Ba8Sr3CaN4Bi4 (I4/mmm)

Ba8Sr3CaN4Bi4 was modelled from Ba2SrNBi (P4/mmm) by replacing 25% of the Sr by Ca in an ordered pattern.

We optimised the atoms and lattice with plane-wave r2SCAN in VASP, keeping the symmetry. We then ran the hybrid HSE06 (VASP) on the result. For comparison we relaxed it with PBEsol (VASP) and the machine-learned potential SevenNet-0.

Computing times, on virtual CPUs of a shared Intel Xeon server
Method | k-points | One run
r2SCAN (VASP) | 3×3×3 | 6.6 min on 8 CPUs
PBEsol (VASP) | 3×3×3 | 7.3 min on 4 CPUs
HSE06 (VASP) | 2×2×2 | 10 min on 16 CPUs
SevenNet-0 | n/a | under 1 s on 1 CPU
One run is the wall time to compute the 20-atom cell from scratch, at fixed geometry with those k-points, plus any analysis of its bands, orbitals and charges, which differs between methods.

Spin-orbit coupling is left out of the properties listed below, though the crystal holds Bi.

data_Ba8Sr3CaN4Bi4
_symmetry_space_group_name_H-M 'I4/mmm'
_symmetry_Int_Tables_number 139
_cell_length_a 11.069
_cell_length_b 11.069
_cell_length_c 10.438
_cell_angle_alpha 90
_cell_angle_beta 90
_cell_angle_gamma 90
loop_
_atom_site_label
_atom_site_fract_x
_atom_site_fract_y
_atom_site_fract_z
N1 0 0 0.2359
N2 0 0.5 0.25
Ca1 0 0 0
Sr1 0 0.5 0
Sr2 0 0 0.5
Ba1 0 0.2496 0.2462
Bi1 0.2531 0.2531 0

At 0 K, SevenNet-0 finds a vibration that is very soft or unstable.

Method | Band gap (eV) | Formation energy (eV/atom) | Volume per atom (Å³) | Bulk modulus (GPa)
r2SCAN | 0.00 | −1.010 | 31.97 | n/a
HSE06 | 0.25 | n/a | n/a | n/a
PBEsol | 0.00 | −0.880 | 30.81 | n/a
SevenNet-0 | n/a | −0.822 | 33.17 | 41

It has no band gap in r2SCAN. GAM in the program VASP disagrees on the formation energy, giving −0.397 eV/atom.